CdSnPAs (R3m)

The starting structure is that of InAs (F-43m), with half of the As replaced by P and In replaced by equal parts of Cd and Sn in one ordered arrangement.

Method
The geometry is from PBEsol (GPAW, 550 eV cutoff) under symmetry constraints. Values from the machine-learned potential PET-OMat-S follow a separate relaxation.

Computing times, on virtual CPUs of a shared server
Method | k-points | One run
PBEsol (GPAW) | 10×10×10 | 4.3 min on 2 CPUs
PET-OMat-S | n/a | under 1 s on 1 CPU
One run is the wall time to compute the 4-atom cell from scratch, at fixed geometry with those k-points, plus any analysis of its bands, orbitals and charges, which differs between methods.

The density of states is a broadened average over interpolated bands, and can be 20% or more from the value at the Fermi level itself. The formation energy's elemental references include orthorhombic P. The Fermi velocity is from interpolated bands, which at times puts it 10 to 20% too low.

Structure
{"space_group": "R3m (No. 160, hexagonal axes)", "abc_angstrom": [4.24, 4.24, 20.559], "angles": [90, 90, 120], "sites": [["P", "3a", 0, 0, 0.0029], ["As", "3a", 0, 0, 0.497], ["Cd", "3a", 0, 0, 0.1289], ["Sn", "3a", 0, 0, 0.6212]]}

Properties
Formation energy (eV/atom): PBEsol gives 0.005, PET-OMat-S gives −0.024
Volume per atom (Å³): PBEsol gives 26.68, PET-OMat-S gives 28.28
Bulk modulus (GPa): PET-OMat-S gives 46
Density of states at E_F (states/eV per atom): PBEsol gives 0.23
Mean Fermi velocity (10⁵ m/s): PBEsol gives 3.8

It has no band gap in PBEsol.

Stability
At 0 K, PET-OMat-S finds a vibration that is very soft or unstable.